Crystal record: Pb6HgTe7 (I4/mmm)

Pb6HgTe7 was built from Pb6CdTe7 (I4/mmm; itself made from PbTe by substitution) by replacing Cd by Hg.

How was it computed?
The geometry is from HSE06 (420 eV cutoff) under symmetry constraints. Single-point runs followed with the hybrid HISS+SOC. Values from r2SCAN follow a separate relaxation.

Computing times, on virtual CPUs of a shared AMD EPYC server
Method | k-points | One run
HSE06 | 6×6×6 | 68 s on 16 CPUs
r2SCAN | 6×6×6 | 78 s on 2 CPUs
HISS+SOC | 3×3×3 | 99 s on 16 CPUs
One run is the wall time to compute the 14-atom cell from scratch, at fixed geometry with those k-points, plus any analysis of its bands, orbitals and charges, which differs between methods.

A machine-learned potential finds that this structure, once disturbed, distorts and gains at least 12 meV per atom. HISS is a doubly range-separated hybrid on PBE, with exact exchange only at middle range.

What does the calculation predict?
Property | Method and value
Band gap (eV) | HSE06 gives 0.32, r2SCAN gives 0.11, HISS+SOC gives 0.19
Formation energy (eV/atom) | HSE06 gives −0.393, r2SCAN gives −0.426
Volume per atom (Å³) | HSE06 gives 33.77, r2SCAN gives 34.05

The tight-binding model GFN1-xTB disagrees on the volume per atom, giving 29.81 Å³.

What is known of its stability?
At 0 K, PBEsol in a DFT program finds it unstable, with imaginary vibration at the zone centre (down to 31i cm⁻¹).

Where are the atoms?
data_Pb6HgTe7
_symmetry_space_group_name_H-M 'I4/mmm'
_symmetry_Int_Tables_number 139
_cell_length_a 4.584
_cell_length_b 4.584
_cell_length_c 44.986
_cell_angle_alpha 90
_cell_angle_beta 90
_cell_angle_gamma 90
loop_
_atom_site_label
_atom_site_fract_x
_atom_site_fract_y
_atom_site_fract_z
Hg1 0 0 0.5
Te1 0 0 0.4329
Te2 0 0 0
Te3 0 0 0.1422
Te4 0 0 0.2868
Pb1 0 0 0.0692
Pb2 0 0 0.3586
Pb3 0 0 0.2136

Hg has 6 Te at 3.02 to 3.24 Å.